Crystal record: Sn2Si4C5Ge (Pm)

The starting structure is that of SiC (F-43m), with 1/6 of the C replaced by Ge and 1/3 of the Si replaced by Sn in one ordered arrangement.

Method
We optimised the atoms and lattice with plane-wave PBE in VASP, keeping the symmetry. For comparison we relaxed it with the machine-learned potential PET-OMat-S.

Computing times, on virtual CPUs of a shared server
Method | k-points | One run
PBE (VASP) | 6×10×4 | 5.6 min on 1 CPU
r2SCAN (VASP) | 6×10×4 | 3.2 min on 4 CPUs
PET-OMat-S | n/a | under 1 s on 1 CPU
One run is the wall time to compute the 12-atom cell from scratch, at fixed geometry with those k-points, plus any analysis of its bands, orbitals and charges, which differs between methods.

The density of states is a broadened average over interpolated bands, and can be 20% or more from the value at the Fermi level itself. The formation energy's elemental references include diamond-cubic C.

Structure
data_Sn2Si4C5Ge
_symmetry_space_group_name_H-M 'Pm'
_symmetry_Int_Tables_number 6
_cell_length_a 5.907
_cell_length_b 3.327
_cell_length_c 8.467
_cell_angle_alpha 90
_cell_angle_beta 91.09
_cell_angle_gamma 90
loop_
_atom_site_label
_atom_site_fract_x
_atom_site_fract_y
_atom_site_fract_z
C1 0.0243 0 0.0084
C2 0.4748 0.5 0.0012
C3 0.6732 0 0.2912
C4 0.851 0.5 0.6604
C5 0.309 0 0.7009
Si1 0.5298 0.5 0.2234
Si2 0.9768 0 0.2274
Si3 0.1646 0.5 0.6269
Si4 0.3264 0 0.9287
Ge1 0.1865 0.5 0.3513
Sn1 0.6563 0 0.5659
Sn2 0.8274 0.5 0.9142

Properties
Method | Formation energy (eV/atom) | Volume per atom (Å³) | Bulk modulus (GPa) | Density of states within 0.4 eV of E_F (states/eV per atom)
PBE | 0.295 | 13.86 | n/a | 0.09
PET-OMat-S | 0.282 | 13.83 | 140 | n/a

It has no band gap in PBE.

Stability
At 0 K, PET-OMat-S finds no imaginary vibration in a supercell of 24 atoms. In PBE it is unstable against its elements.